Hexagonal Cs3MnZn2F9 from first principles

The starting structure is that of RbZnF3 (P63/mmc), with the Zn on one of its sites replaced by Mn, and Rb replaced by Cs.

VASP relaxed the atoms and the lattice in PBE+U, with PBE PAW potentials (F, Mn_pv, Zn, Cs_sv), a 520 eV cutoff, Gaussian smearing of 0.05 eV, U = 3.9 eV on Mn d and 4×4×2 k-points along the computed cell's own vectors. r2SCAN was run once at that geometry, with no U, from the same starting spins. The spins are collinear and spin–orbit coupling is left out, so no moment has an orbital part. An atom's moment is the part within a sphere round it, so the atoms' moments needn't add up to the cell's. In a test, such moments on V to Ni lay typically 0.2 to 0.4 μB from measured ordered moments. In a test, a search of spin orders like the one below ended with antiparallel spins for three in four known antiferromagnets, and with parallel ones for seven in eight ferromagnets.

Computing times, on virtual CPUs of a shared server
Method | k-points | Work | Runs | Total CPU time
PBE+U (VASP) | 4×4×2 | 1 cell of 30 atoms, relaxed | 3 | 91 min
r2SCAN (VASP) | 4×4×2 | 1 cell of 30 atoms, fixed geometry | 1 | 85 min
A total includes any relaxation, mostly from another method's geometry, and further runs for band edges, spin states, other properties or references, whose cells and meshes can differ.

The PBE+U formation energy is against the pure elements, each relaxed by the same method but with no U on Mn. It includes the fitted corrections of Wang et al. (2021) that the Materials Project uses: −0.462 eV for each F and −1.668 eV for each Mn. In a test on known compounds, such values lay typically 0.05 eV per atom from measured enthalpies, and over 0.18 in one case of ten. It doesn't show whether the crystal is stable against other compounds.

The crystal is hexagonal, P63/mmc (No. 194), with a = 6.246 Å, c = 15.066 Å. These and the sites are of the conventional cell, and the computed one has 30 atoms.

Element | Site | Position | Spin moment in PBE+U (μB) | Spin moment in r2SCAN (μB)
F | 12k | 0.3383, 0.1691, 0.0805 | 0.02 | 0.02
F | 6h | 0.5246, 0.0492, 1/4 | 0.00 | 0.00
Mn | 2a | 0, 0, 0 | 4.68 | 4.63
Zn | 4f | 2/3, 1/3, 0.1537 | 0.01 | 0.01
Cs | 4f | 1/3, 2/3, 0.0975 | 0.00 | 0.00
Cs | 2b | 0, 0, 1/4 | 0.00 | 0.00

Property | Method and value
Net spin moment of the 30-atom cell | PBE+U gives 10.00 μB, r2SCAN gives 10.00 μB
Formation energy | PBE+U gives −2.866 eV/atom
Volume | PBE+U gives 16.97 Å³ per atom

In PBE+U the state given has parallel spins, and a gap at the computed k-points. Its spins started with sizes of 5 μB on Mn. The crystal was first relaxed from a start with parallel spins, and one other pattern of signs was then tried at that geometry. The first state is the one given. The other had antiparallel spins that cancel, and lay within 1 meV per atom of Mn of it, above or below. So small a difference leaves the true order open. The relaxation kept the symmetry of the atoms and their starting spins. Any distortions of under 0.02 Å were then averaged out.